BaFeZnF6 (P312)

BaFeZnF6 was derived from BaMnZnF6 (P312) by replacing Mn by Fe.

HSE06: hybrid DFT (our DFT code), gave the structure
r2SCAN: meta-GGA DFT (our DFT code), relaxed for itself
MACE-MPA-0: machine-learned potential, relaxed for itself

Computing times, on virtual CPUs of a shared AMD EPYC server
Method | k-points | One run
HSE06 (our DFT code) | 5×5×5 | 86 s on 4 CPUs
r2SCAN (our DFT code) | 5×5×5 | 84 s on 1 CPU
rMS-RPBEl (VASP) | 5×5×5 | not given
TPSS (VASP) | 5×5×5 | not given
M05-2X (VASP) | 3×3×3 | not given
MACE-MPA-0 | n/a | under 1 s on 1 CPU
PBEsol+DMFT (w2dynamics) | 8×8×8 | not given
One run is the wall time to compute the 9-atom cell from scratch, at fixed geometry with those k-points, plus any analysis of its bands, orbitals and charges, which differs between methods. DMFT's k-points and times are for primitive cells, which can have fewer atoms, and one run covers its bands and all the iterations of its loop.

Bulk BaFeZnF6 was computed with parallel spins. At its relaxed geometry under PBEsol, the lower of two antiparallel starts ends within 15 meV per magnetic atom, so the true order is left open. A review of the runs doubts the band gap and formation energy from rMS-RPBEl (VASP), as the run may have ended in a false, metastable or unconverged electronic or spin state.

Trigonal, P312 (No. 149), with a = 5.497 Å, c = 5.506 Å
F 6l (0.0053, 0.3752, 0.298)
Fe 1f (2/3, 1/3, 1/2)
Zn 1d (1/3, 2/3, 1/2)
Ba 1a (0, 0, 0)

At 0 K, HSE06 finds it unstable, with imaginary vibration at the zone centre (down to 608i cm⁻¹).

Band gap (eV): HSE06 gives 3.26, r2SCAN gives 1.02
Formation energy (eV/atom): HSE06 gives −3.048, r2SCAN gives −3.026
Spin moment per atom (μB): HSE06 gives 0.44, r2SCAN gives 0.44
Volume per atom (Å³): HSE06 gives 16.01, r2SCAN gives 15.79, MACE-MPA-0 gives 16.48
Bulk modulus (GPa): MACE-MPA-0 gives 52

M05-2X typically makes a semiconductor's gap 2.1 eV too wide. The hybrid M05-2X in the program VASP disagrees on the band gap, giving 7.37 eV. rMS-RPBEl typically makes a semiconductor's gap 0.8 eV too narrow. rMS-RPBEl in the program VASP disagrees on the band gap, giving 0.00 eV. The Bethe-Salpeter method HSE06+BSE in the program VASP has no result, as its attraction between an electron and a hole came out nearly as large as the gap, or larger. Dynamical mean-field theory (PBEsol+DMFT in w2dynamics; U = 7.2 eV and J = 0.82 eV on Fe d; a static U of 12 eV on F p) describes the paramagnet at 600 K. Such results depend on U and J, and a gap is typically 0.6 eV off. The paramagnet is an insulator, whose states are 97% Fe d just below the gap and 76% just above. It has a gap of about 5.0 eV and unscreened d moments of up to 3.9 μB.